Crystal record: Mg5BeSSe5 (R3)

This crystal was derived from Cd5HgSSe5 (R3; itself made from CdSe by substitution) by replacing Cd by Mg, then replacing Hg by Pb, then replacing Pb by Be.

Method
The geometry is from PBEsol (VASP, 450 eV cutoff) under symmetry constraints. Single-point runs followed with G0W0@r2SCAN (VASP). Values from the machine-learned potential PET-MAD-S 1.6 follow a separate relaxation.

Computing times, on virtual CPUs of a shared AMD EPYC server
Method | k-points | One run
PBEsol (VASP) | 4×4×4 | 1.7 min on 1 CPU
r2SCAN (VASP) | 4×4×4 | 3.5 min on 4 CPUs
RS-DDH (VASP) | 2×2×2 | 3.9 min on 1 CPU
HSE06 (VASP) | 2×2×2 | 1.9 min on 4 CPUs
G0W0@r2SCAN (VASP) | 3×3×3 | 37 min on 16 CPUs
evGW0@r2SCAN (VASP) | 2×2×2 | 11 min on 16 CPUs
PET-MAD-S 1.6 | n/a | under 1 s on 1 CPU
One run is the wall time to compute the 12-atom cell from scratch, at fixed geometry with those k-points, plus any analysis of its bands, orbitals and charges, which differs between methods. One run of RS-DDH (VASP) leaves out the run for its permittivity. Semilocal runs correct the energies, forces and stresses of HSE06 (VASP) for a coarse k-mesh, and a single run's time leaves them out.

The G0W0@r2SCAN gap is rough, as its basis and k-mesh aren't fully converged. The formation energy's elemental references include the S8 molecule.

Structure
{"space_group": "R3 (No. 146, hexagonal axes)", "abc_angstrom": [7.085, 7.085, 19.69], "angles": [90, 90, 120], "sites": [["S", "3a", 0, 0, 0.6198], ["Se", "9b", 0.3638, 0.3276, 0.1292], ["Se", "3a", 0, 0, 0.2995], ["Se", "3a", 0, 0, 0.9498], ["Mg", "3a", 0, 0, 0.4956], ["Mg", "9b", 0.0121, 0.6578, 0.3316], ["Mg", "3a", 0, 0, 0.1697], ["Be", "3a", 0, 0, 0.8349]]}

Stability
At 0 K, PBEsol finds no imaginary vibration at the zone centre.

Properties
Band gap (eV): PBEsol gives 2.75, G0W0@r2SCAN gives 4.67
Formation energy (eV/atom): PBEsol gives −1.165, PET-MAD-S 1.6 gives −1.400
Volume per atom (Å³): PBEsol gives 23.78, PET-MAD-S 1.6 gives 24.05
Mean static permittivity: PBEsol gives 7.6

In PBEsol the gap is direct; the valence edge is mainly Se p; the conduction edge is mainly Se s and Mg s. The self-consistent evGW0@r2SCAN in the program VASP gives a band gap of 4.79 eV.